Tetragonal Ag2GaBO4 from first principles

The starting structure is a calculated one from the Alexandria database (agm004785599).

PBEsol: plane-wave DFT (VASP), gave the structure
HSE06: hybrid DFT (VASP), relaxed for itself
MACE-MPA-0: machine-learned potential, relaxed for itself
r2SCAN: meta-GGA DFT (VASP), relaxed for itself

Computing times, on virtual CPUs of a shared Intel Xeon server
Method | k-points | One run
PBEsol (VASP) | 7×7×7 | 72 s on 1 CPU
r2SCAN (VASP) | 7×7×7 | 3.1 min on 1 CPU
TASK (VASP) | 7×7×7 | 2.6 min on 1 CPU
HSE06 (VASP) | 3×3×3 | 2.5 min on 6 CPUs
HSE03 (VASP) | 3×3×3 | 2.8 min on 6 CPUs
MACE-MPA-0 | n/a | under 1 s on 1 CPU
One run is the wall time to compute the 8-atom cell from scratch, at fixed geometry with those k-points, plus any analysis of its bands, orbitals and charges, which differs between methods. Semilocal runs correct the energies, forces and stresses of HSE06 (VASP) and HSE03 (VASP) for a coarse k-mesh, and a single run's time leaves them out.

The HSE06 k-mesh is coarse, which can put its gap about 0.05 eV off.

Band gap (eV): PBEsol gives 0.37, HSE06 gives 2.10, r2SCAN gives 0.85
Formation energy (eV/atom): PBEsol gives −1.373, HSE06 gives −1.420, MACE-MPA-0 gives −1.431, r2SCAN gives −1.499
Volume per atom (Å³): PBEsol gives 11.13, HSE06 gives 11.31, MACE-MPA-0 gives 11.71, r2SCAN gives 11.29
Bulk modulus (GPa): PBEsol gives 154, MACE-MPA-0 gives 125, r2SCAN gives 154
Harmonic-mean electron mass (m_e): PBEsol gives 0.271, HSE06 gives 0.340, r2SCAN gives 0.308
Shear modulus (GPa): PBEsol gives 26, MACE-MPA-0 gives 31, r2SCAN gives 33

In PBEsol the gap is indirect; the valence edge is mainly Ag d and O p; the conduction edge is mainly Ag s and O s.

At 0 K, PBEsol finds no imaginary vibration at the zone centre.

The crystal is tetragonal (I-4). Its primitive cell in POSCAR format:
Ag2GaBO4
1.0
-2.4223 2.4223 3.7924
2.4223 -2.4223 3.7924
2.4223 2.4223 -3.7924
B O Ga Ag
1 4 1 2
Direct
0.75 0.25 0.5
0.506 0.9239 0.1512
0.0761 0.2273 0.5821
0.7727 0.3547 0.8488
0.6453 0.494 0.4179
0.5 0.5 0
0 0 0
0.25 0.75 0.5

Ga has 4 O at 1.85 Å; Ag has 4 O at 2.32 to 2.40 Å; B has 4 O at 1.49 Å.